ScPbIO6 (P312)

The starting structure is a calculated one from the Alexandria database (agm005080761).

The geometry is from r2SCAN (VASP, 520 eV cutoff) under symmetry constraints. Single-point runs followed with the hybrid HSE06 (VASP). Values from PBEsol (VASP) follow a separate relaxation.

Computing times, on virtual CPUs of a shared Intel Xeon server
Method | k-points | One run
r2SCAN (VASP) | 5×5×5 | not given
r2SCAN (GPAW) | 5×5×5 | 14 min on 8 CPUs
PBEsol (VASP) | 5×5×5 | not given
mBEEF (VASP) | 5×5×5 | not given
HSEsol (VASP) | 3×3×3 | not given
HSE06 (VASP) | 3×3×3 | not given
One run is the wall time to compute the 9-atom cell from scratch, at fixed geometry with those k-points, plus any analysis of its bands, orbitals and charges, which differs between methods. Semilocal runs correct the energies, forces and stresses of HSE06 (VASP) for a coarse k-mesh, and a single run's time leaves them out.

Spin-orbit coupling is left out of the properties listed below, though the crystal holds I and Pb. The formation energy's elemental references include the I2 molecule. The HSE06 k-mesh is coarse, which can put its gap about 0.05 eV off.

Band gap (eV): r2SCAN gives 2.44, HSE06 gives 3.32, PBEsol gives 1.69
Formation energy (eV/atom): r2SCAN gives −1.658, PBEsol gives −1.582
Volume per atom (Å³): r2SCAN gives 14.66, PBEsol gives 14.55
Mean static permittivity: PBEsol gives 18.3
Bulk modulus (GPa): PBEsol gives 93
Harmonic-mean electron mass (m_e): r2SCAN gives 0.750, HSE06 gives 0.721, PBEsol gives 0.680

In r2SCAN the gap is direct; the valence edge is mainly O p and Pb s; the conduction edge is mainly O p and I s. In GPAW, r2SCAN gives a formation energy of −1.458 eV/atom.

At 0 K, PBEsol finds no imaginary vibration at the zone centre.

data_ScPbIO6
_symmetry_space_group_name_H-M 'P312'
_symmetry_Int_Tables_number 149
_cell_length_a 5.379
_cell_length_b 5.379
_cell_length_c 5.266
_cell_angle_alpha 90
_cell_angle_beta 90
_cell_angle_gamma 120
loop_
_atom_site_label
_atom_site_fract_x
_atom_site_fract_y
_atom_site_fract_z
O1 0.6387 0.0318 0.297
Sc1 0.3333 0.6667 0.5
I1 0.6667 0.3333 0.5
Pb1 0 0 0

Sc has 6 O at 2.11 Å; Pb has 6 O at 2.57 Å; I has 6 O at 1.88 Å.